Relaxed structures: Cd2Sn2As3Sb

In Cd2Sn2As3Sb, a fraction x of the As atoms was replaced by P. Every composition used one cell of 8 atoms with 3 of these sites, and the atoms and the lattice relaxed.

Cd2Sn2As3Sb (C2), relaxed in optB88-vdW (VASP):
{"group": "C2", "cell": {"a": 13.87, "b": 6.296, "c": 6.33, "beta": 116.6}, "sites": [["As", "2b", 0, 0.2353, 0.5], ["As", "4c", 0.2499, 0.7349, 0.7453], ["Cd", "4c", 0.1313, 0.9996, 0.8684], ["Sb", "2a", 0, 0.7426, 0], ["Sn", "4c", 0.1277, 0.4773, 0.3868]]}

Cd2Sn2As3Sb (C2), relaxed in HSE06 (our DFT code):
{"group": "C2", "cell": {"a": 13.715, "b": 6.218, "c": 6.255, "beta": 116.57}, "sites": [["As", "2b", 0, 0.2393, 0.5], ["As", "4c", 0.25, 0.7351, 0.7416], ["Cd", "4c", 0.1308, 0.9995, 0.8683], ["Sb", "2a", 0, 0.7383, 0], ["Sn", "4c", 0.128, 0.4774, 0.3873]]}

Cd2Sn2As3Sb (C2), relaxed in LDA (CP2K):
{"group": "C2", "cell": {"a": 13.512, "b": 6.138, "c": 6.166, "beta": 116.62}, "sites": [["As", "2b", 0, 0.2355, 0.5], ["As", "4c", 0.2497, 0.7357, 0.7451], ["Cd", "4c", 0.1311, 0.0001, 0.8691], ["Sb", "2a", 0, 0.7405, 0], ["Sn", "4c", 0.1279, 0.477, 0.3876]]}

Cd2Sn2As2PSb (C2), relaxed in PBEsol (our DFT code):
{"group": "C2", "cell": {"a": 13.468, "b": 6.161, "c": 6.159, "beta": 116.4}, "sites": [["As", "4c", 0.2497, 0.2312, 0.2497], ["Cd", "4c", 0.1266, 0.0061, 0.8523], ["P", "2b", 0, 0.2416, 0.5], ["Sb", "2a", 0, 0.7419, 0], ["Sn", "4c", 0.1271, 0.4719, 0.3893]]}

Cd2Sn2As2PSb (C2), relaxed in optB88-vdW (VASP):
{"group": "C2", "cell": {"a": 13.676, "b": 6.264, "c": 6.261, "beta": 116.41}, "sites": [["As", "4c", 0.2497, 0.2309, 0.2505], ["Cd", "4c", 0.1263, 0.0056, 0.8521], ["P", "2b", 0, 0.2432, 0.5], ["Sb", "2a", 0, 0.7411, 0], ["Sn", "4c", 0.1271, 0.4721, 0.389]]}

Cd2Sn2As2PSb (C2), relaxed in HSE06 (our DFT code):
{"group": "C2", "cell": {"a": 13.517, "b": 6.201, "c": 6.205, "beta": 116.46}, "sites": [["As", "4c", 0.2497, 0.232, 0.2549], ["Cd", "4c", 0.1266, 0.0055, 0.8542], ["P", "2b", 0, 0.2455, 0.5], ["Sb", "2a", 0, 0.7364, 0], ["Sn", "4c", 0.1271, 0.4723, 0.3899]]}

Cd2Sn2As2PSb (C2), relaxed in LDA (CP2K):
{"group": "C2", "cell": {"a": 13.339, "b": 6.103, "c": 6.099, "beta": 116.43}, "sites": [["As", "4c", 0.2498, 0.2321, 0.2512], ["Cd", "4c", 0.1268, 0.0053, 0.8547], ["P", "2b", 0, 0.2429, 0.5], ["Sb", "2a", 0, 0.7394, 0], ["Sn", "4c", 0.1272, 0.4722, 0.3896]]}

Cd2Sn2AsP2Sb (C2), relaxed in PBEsol (our DFT code):
{"group": "C2", "cell": {"a": 13.467, "b": 6.031, "c": 6.135, "beta": 116.64}, "sites": [["As", "2b", 0, 0.2267, 0.5], ["Cd", "4c", 0.1411, 0.9997, 0.8786], ["P", "4c", 0.25, 0.7353, 0.7386], ["Sb", "2a", 0, 0.7507, 0], ["Sn", "4c", 0.1291, 0.4771, 0.3885]]}

Cd2Sn2AsP2Sb (C2), relaxed in HSE06 (our DFT code):
{"group": "C2", "cell": {"a": 13.492, "b": 6.088, "c": 6.18, "beta": 116.71}, "sites": [["As", "2b", 0, 0.2336, 0.5], ["Cd", "4c", 0.1393, 0.9994, 0.8772], ["P", "4c", 0.25, 0.2352, 0.2651], ["Sb", "2a", 0, 0.7437, 0], ["Sn", "4c", 0.13, 0.4776, 0.3893]]}
